Computed properties of GaB3N4 (Imm2)

This crystal was modelled from AlB3N4 (Imm2; itself made from BN by substitution) by replacing Al by Ga.

How was it computed?
VASP relaxed the cell in r2SCAN+D3(BJ), with PBE PAW potentials (B, N, Ga_d), a 520 eV cutoff, Gaussian smearing of 0.02 eV. That geometry also served for the hybrid HSE06@PBE (GPAW).

Computing times, on virtual CPUs of a shared Intel Xeon server
Method | k-points | One run
r2SCAN+D3(BJ) (VASP) | 9×9×9 | not given
r2SCAN (VASP) | 9×9×9 | not given
HSE06@PBE (GPAW) | 5×5×5 | 15 min on 2 CPUs
One run is the wall time to compute the 8-atom cell from scratch, at fixed geometry with those k-points, plus any analysis of its bands, orbitals and charges, which differs between methods.

A machine-learned potential finds that this structure, once disturbed, distorts and gains at least 178 meV per atom.

What does the calculation predict?
Method | Band gap (eV) | Formation energy (eV/atom) | Volume per atom (Å³) | Harmonic-mean electron mass (m_e)
r2SCAN+D3(BJ) | 1.93 | −0.741 | 10.43 | 0.611
HSE06@PBE | 2.95 | n/a | n/a | n/a

In r2SCAN+D3(BJ) the gap is indirect; the valence edge is mainly N p; the conduction edge is mainly B p. The tight-binding model GFN1-xTB disagrees on the harmonic-mean electron mass, giving 1.136 m_e.

What is known of its stability?
At 0 K, the machine-learned potential PET-MAD-S 1.6+D3(BJ) finds it unstable, with imaginary vibration at the zone centre (down to 239i cm⁻¹).

Where are the atoms?
The crystal is orthorhombic (Imm2). Its primitive cell in JSON:
{"lattice_angstrom": [[-2.6448, 0.0, 0.0], [0.0, 0.0, -4.7413], [1.3224, -6.6532, -2.3706]], "species": ["B", "B", "B", "N", "N", "N", "N", "Ga"], "fractional": [[0.7496, 0.2324, 0.4992], [0.2504, 0.7316, 0.5008], [0.5, 0.5189, 0.0], [0.0, 0.3901, 0.0], [0.2509, 0.3968, 0.5019], [0.5, 0.8037, 0.0], [0.7491, 0.8987, 0.4981], [0.0, 0.0277, 0.0]]}